Computed properties of K6B2AsP3 (P1)

K6B2AsP3 was derived from K3BP2 (C2/c) by replacing 25% of the P by As in an ordered pattern.

Method
r2SCAN: meta-GGA DFT (our DFT code), gave the structure
HSE06: hybrid DFT (VASP), at the r2SCAN geometry
PBEsol: plane-wave DFT (our DFT code), relaxed for itself

Computing times, on virtual CPUs of a shared AMD EPYC server
Method | k-points | One run
r2SCAN (our DFT code) | 4×4×3 | 94 s on 1 CPU
PBEsol (our DFT code) | 4×4×3 | 61 s on 1 CPU
HSE06 (VASP) | 2×2×2 | not given
HISS (our DFT code) | 2×2×2 | 60 s on 1 CPU
One run is the wall time to compute the 12-atom cell from scratch, at fixed geometry with those k-points, plus any analysis of its bands, orbitals and charges, which differs between methods.

The formation energy's elemental references include orthorhombic P.

Structure
data_K6B2AsP3
_symmetry_space_group_name_H-M 'P1'
_symmetry_Int_Tables_number 1
_cell_length_a 6.472
_cell_length_b 6.49
_cell_length_c 9.061
_cell_angle_alpha 74.51
_cell_angle_beta 74.85
_cell_angle_gamma 86.92
loop_
_atom_site_label
_atom_site_fract_x
_atom_site_fract_y
_atom_site_fract_z
B1 0.7822 0.2172 0.7505
B2 0.2134 0.7783 0.2455
As1 0.3509 0.9085 0.3561
P1 0.6502 0.0938 0.6473
P2 0.0918 0.6451 0.1436
P3 0.9055 0.349 0.8539
K1 0.1488 0.851 0.7531
K2 0.8511 0.1533 0.25
K3 0.6525 0.753 0.0167
K4 0.3474 0.2473 0.9785
K5 0.2458 0.3489 0.4851
K6 0.7606 0.6547 0.5197

Properties
Property | Method and value
Band gap (eV) | r2SCAN gives 2.00, HSE06 gives 2.33, PBEsol gives 1.63
Formation energy (eV/atom) | r2SCAN gives −0.539, PBEsol gives −0.356
Volume per atom (Å³) | r2SCAN gives 29.50, PBEsol gives 28.62
Mean static permittivity | r2SCAN gives 8.7, PBEsol gives 9.6
Bulk modulus (GPa) | PBEsol gives 20
Harmonic-mean electron mass (m_e) | r2SCAN gives 0.681, PBEsol gives 0.672

In r2SCAN the gap is indirect; the valence edge is mainly P p and As p.

Stability
At 0 K, r2SCAN finds no imaginary vibration at the zone centre.